Relaxed structures: Ta4Mo3

In Ta4Mo3, every Mo atom was replaced by Cr, Nb or W. Each began in the structure of Ta4Mo3, and the atoms and the lattice relaxed within its symmetry.

Ta4Mo3 (I4/mmm), relaxed in MS-PBEl (VASP):
{"group": "I4/mmm", "cell": {"a": 3.216, "c": 22.543}, "sites": [["Mo", "2a", 0, 0, 0], ["Mo", "4e", 0, 0, 0.1425], ["Ta", "4e", 0, 0, 0.2887], ["Ta", "4e", 0, 0, 0.4293]]}

Ta4Mo3 (I4/mmm), relaxed in HSE06 (our DFT code):
{"group": "I4/mmm", "cell": {"a": 3.225, "c": 22.527}, "sites": [["Mo", "2a", 0, 0, 0], ["Mo", "4e", 0, 0, 0.1425], ["Ta", "4e", 0, 0, 0.2898], ["Ta", "4e", 0, 0, 0.4294]]}

Ta4Cr3 (I4/mmm), relaxed in MS-PBEl (VASP):
{"group": "I4/mmm", "cell": {"a": 3.091, "c": 21.919}, "sites": [["Cr", "2a", 0, 0, 0], ["Cr", "4e", 0, 0, 0.1408], ["Ta", "4e", 0, 0, 0.2923], ["Ta", "4e", 0, 0, 0.4305]]}

Ta4Cr3 (I4/mmm), relaxed in HSE06 (our DFT code):
{"group": "I4/mmm", "cell": {"a": 3.102, "c": 21.977}, "sites": [["Cr", "2a", 0, 0, 0], ["Cr", "4e", 0, 0, 0.1412], ["Ta", "4e", 0, 0, 0.294], ["Ta", "4e", 0, 0, 0.4309]]}

Ta4Nb3 (I4/mmm), relaxed in MS-PBEl (VASP):
{"group": "I4/mmm", "cell": {"a": 3.288, "c": 23.006}, "sites": [["Nb", "2a", 0, 0, 0], ["Nb", "4e", 0, 0, 0.143], ["Ta", "4e", 0, 0, 0.2859], ["Ta", "4e", 0, 0, 0.4285]]}

Ta4Nb3 (I4/mmm), relaxed in HSE06 (our DFT code):
{"group": "I4/mmm", "cell": {"a": 3.304, "c": 23.097}, "sites": [["Nb", "2a", 0, 0, 0], ["Nb", "4e", 0, 0, 0.1428], ["Ta", "4e", 0, 0, 0.2865], ["Ta", "4e", 0, 0, 0.4285]]}

Ta4W3 (I4/mmm), relaxed in r2SCAN (our DFT code):
{"group": "I4/mmm", "cell": {"a": 3.236, "c": 22.699}, "sites": [["Ta", "4e", 0, 0, 0.2884], ["Ta", "4e", 0, 0, 0.4291], ["W", "2a", 0, 0, 0], ["W", "4e", 0, 0, 0.1423]]}

Ta4W3 (I4/mmm), relaxed in MS-PBEl (VASP):
{"group": "I4/mmm", "cell": {"a": 3.221, "c": 22.608}, "sites": [["Ta", "4e", 0, 0, 0.2881], ["Ta", "4e", 0, 0, 0.4291], ["W", "2a", 0, 0, 0], ["W", "4e", 0, 0, 0.1424]]}

Ta4W3 (I4/mmm), relaxed in HSE06 (our DFT code):
{"group": "I4/mmm", "cell": {"a": 3.231, "c": 22.721}, "sites": [["Ta", "4e", 0, 0, 0.2886], ["Ta", "4e", 0, 0, 0.4293], ["W", "2a", 0, 0, 0], ["W", "4e", 0, 0, 0.1422]]}

Ta4Cr3 (I4/mmm), held on the lattice of Ta4Mo3, relaxed in PBEsol (our DFT code):
{"group": "I4/mmm", "cell": {"a": 3.204, "c": 22.468}, "sites": [["Cr", "2a", 0, 0, 0], ["Cr", "4e", 0, 0, 0.1405], ["Ta", "4e", 0, 0, 0.292], ["Ta", "4e", 0, 0, 0.4304]]}

Ta4Cr3 (I4/mmm), held on the lattice of Ta4Mo3, relaxed in r2SCAN (our DFT code):
{"group": "I4/mmm", "cell": {"a": 3.226, "c": 22.624}, "sites": [["Cr", "2a", 0, 0, 0], ["Cr", "4e", 0, 0, 0.1407], ["Ta", "4e", 0, 0, 0.2927], ["Ta", "4e", 0, 0, 0.4306]]}

Ta4Cr3 (I4/mmm), held on the lattice of Ta4Mo3, relaxed in MS-PBEl (VASP):
{"group": "I4/mmm", "cell": {"a": 3.216, "c": 22.543}, "sites": [["Cr", "2a", 0, 0, 0], ["Cr", "4e", 0, 0, 0.1411], ["Ta", "4e", 0, 0, 0.293], ["Ta", "4e", 0, 0, 0.4307]]}

Ta4Cr3 (I4/mmm), held on the lattice of Ta4Mo3, relaxed in HSE06 (our DFT code):
{"group": "I4/mmm", "cell": {"a": 3.225, "c": 22.528}, "sites": [["Cr", "2a", 0, 0, 0], ["Cr", "4e", 0, 0, 0.142], ["Ta", "4e", 0, 0, 0.2953], ["Ta", "4e", 0, 0, 0.4314]]}
